Relaxed structures: Al3As2Sb

One point defect at a time was put into Al3As2Sb: As-on-Al antisite (next to 2 As and 2 Sb); Sb vacancy. The perfect cell has 30 atoms. Its lattice was held, and the atoms relaxed.

A neutral As-on-Al antisite (next to 2 As and 2 Sb) in Al3As2Sb (Imm2), 30-atom cell, relaxed in PBEsol (VASP):
30
Lattice="-6.1969 -6.1957 -2.9188 -6.1969 6.1957 -2.9188 8.2625 0 -5.8376" pbc="T T T"
Sb -4.1 0 -11.618
As -2.069 -2.087 -8.755
As -2.069 2.087 -8.755
Al -6.195 0 -7.422
Al -2.076 0 -7.441
Al 2.091 0 -7.439
Al -2.05 -3.993 -7.2
Al 2.063 -4 -7.215
Al -2.05 3.993 -7.2
Al 2.063 4 -7.215
As -4.145 -4.11 -5.866
As -4.145 4.11 -5.866
As 0.014 -4.12 -5.84
Sb -8.288 0 -5.828
Sb -4.127 0 -5.796
Sb 0.004 0 -5.829
Sb 4.118 0 -5.756
As 0.014 4.12 -5.84
Al -4.142 -2.205 -4.311
Al -0.002 -2.192 -4.326
Al -8.263 -2.136 -4.286
Al -8.263 2.136 -4.286
Al -4.142 2.205 -4.311
Al -0.002 2.192 -4.326
As -2.067 -2.26 -2.988
As -2.067 2.26 -2.988
As -6.193 -2.083 -2.917
As -6.193 2.083 -2.917
As -2.067 0 -1.661
Al 2.05 0 -1.637
